Relaxed structures: AuCuSb2

The outermost plane of Sb on both faces of a (10-10) film of AuCuSb2 was replaced by Ag, In or Pb. The film has 12 atoms in its cell. They relaxed, at the in-plane lattice that an earlier step gave it.

A (10-10) film of AuCuSb2, about 11 Å thick, relaxed in PBE (Quantum ESPRESSO):
12
Lattice="4.3557 0 0 0 5.3536 0 0 0 23.0589" pbc="T T F"
Sb 0 1.332 6.597
Au 2.178 2.86 7.607
Cu 2.178 0.232 7.862
Sb 0 4.285 8.671
Sb 2.178 1.192 10.458
Cu 0 0 11.529
Au 0 2.677 11.529
Sb 2.178 4.161 12.601
Sb 0 1.068 14.388
Cu 2.178 5.122 15.197
Au 2.178 2.494 15.452
Sb 0 4.022 16.462

A (10-10) film of AuCuSb2, about 11 Å thick, with Ag for the outermost Sb, relaxed in PBE (Quantum ESPRESSO):
12
Lattice="4.3557 0 0 0 5.3536 0 0 0 22.8535" pbc="T T F"
Ag 0 1.188 6.945
Au 2.178 2.722 7.671
Cu 2.178 0.04 7.869
Sb 0 4.145 8.732
Sb 2.178 1.17 10.301
Cu 0 0 11.427
Au 0 2.677 11.427
Sb 2.178 4.184 12.553
Sb 0 1.208 14.121
Cu 2.178 5.314 14.985
Au 2.178 2.632 15.182
Ag 0 4.165 15.908

A (10-10) film of AuCuSb2, about 11 Å thick, with In for the outermost Sb, relaxed in PBE (Quantum ESPRESSO):
12
Lattice="4.3557 0 0 0 5.3536 0 0 0 22.8535" pbc="T T F"
In 0 1.284 6.646
Au 2.178 2.737 7.607
Cu 2.178 0.075 7.799
Sb 0 4.156 8.754
Sb 2.178 1.201 10.271
Cu 0 0 11.427
Au 0 2.677 11.427
Sb 2.178 4.152 12.583
Sb 0 1.198 14.099
Cu 2.178 5.279 15.055
Au 2.178 2.617 15.246
In 0 4.07 16.207

A (10-10) film of AuCuSb2, about 11 Å thick, with Pb for the outermost Sb, relaxed in PBE (Quantum ESPRESSO):
12
Lattice="4.3557 0 0 0 5.3536 0 0 0 22.8535" pbc="T T F"
Pb 0 1.225 6.283
Au 2.178 2.785 7.511
Cu 2.178 0.162 7.852
Sb 0 4.185 8.539
Sb 2.178 1.174 10.352
Cu 0 0 11.427
Au 0 2.677 11.427
Sb 2.178 4.179 12.501
Sb 0 1.168 14.314
Cu 2.178 5.192 15.001
Au 2.178 2.569 15.342
Pb 0 4.128 16.571
